Crystal record: Mg2Pd5PtB (I4mm)

This crystal was built from Mg2Pt6B (Fm-3m) by replacing 83.3% of the Pt by Pd in an ordered pattern.

Method
r2SCAN: meta-GGA DFT (VASP), gave the structure
HSE06: hybrid DFT (VASP), at the r2SCAN geometry
PBEsol: plane-wave DFT (Quantum ESPRESSO), relaxed for itself
RPA@r2SCAN: random-phase approximation (VASP), at the r2SCAN geometry

Computing times, on virtual CPUs of a shared Intel Xeon server
Method | k-points | One run
r2SCAN (VASP) | 7×7×7 | not given
r2SCAN (GPAW) | 7×7×7 | 3.7 min on 8 CPUs
PBEsol (Quantum ESPRESSO) | 7×7×7 | not given
TASK (VASP) | 7×7×7 | not given
LAK (VASP) | 7×7×7 | not given
HSE06 (VASP) | 6×6×6 | not given
sX-LDA (VASP) | 6×6×6 | not given
RPA@r2SCAN (VASP) | n/a | not given
One run is the wall time to compute the 9-atom cell from scratch, at fixed geometry with those k-points, plus any analysis of its bands, orbitals and charges, which differs between methods. HSE06 (VASP) takes its exact exchange from every second k-point along each axis. sX-LDA (VASP) takes its exact exchange from every second k-point along each axis. The RPA's time for a cell covers about twenty starts of its program, on the primitive cell and several k-meshes, which count as one run.

The RPA's numerical error is about 5 meV per atom in a crystal with a clear gap and 15 in one without, or at times three times that, so it doesn't resolve smaller differences. HSE06 tends to make a metal's bands too wide and its moments too large, so a GGA is often nearer to measurement. The density of states is a broadened average over interpolated bands, and can be 20% or more from the value at the Fermi level itself.

Structure
Tetragonal, I4mm (No. 107), with a = 5.714 Å, c = 8.033 Å
B 2a (0, 0, 0.003)
Mg 4b (0, 1/2, 0.249)
Pd 8c (0.243, 0.243, 0.499), 2a (0, 0, 0.745)
Pt 2a (0, 0, 0.258)

Properties
Property | r2SCAN | HSE06 | PBEsol | RPA@r2SCAN
Formation energy (eV/atom) | −0.634 | n/a | −0.623 | −0.624
Volume per atom (Å³) | 14.57 | n/a | 14.31 | n/a
Density of states within 0.4 eV of E_F (states/eV per atom) | 0.47 | 0.22 | 0.52 | n/a

It has no band gap in r2SCAN, and the states at the Fermi level are mainly Pd d. It has none in HSE06 or sX-LDA either.

Stability
At 0 K, the machine-learned potential PET-OMat-S finds no imaginary vibration in a supercell of 72 atoms. Its r2SCAN energy of mixing from Mg2Pt6B and Mg2Pd6B in the Fm-3m structure is −11 meV/atom. In RPA@r2SCAN (VASP), at the r2SCAN geometry, this crystal's energy of mixing from Mg2Pt6B and Mg2Pd6B in the Fm-3m structure is −4.5 meV/atom.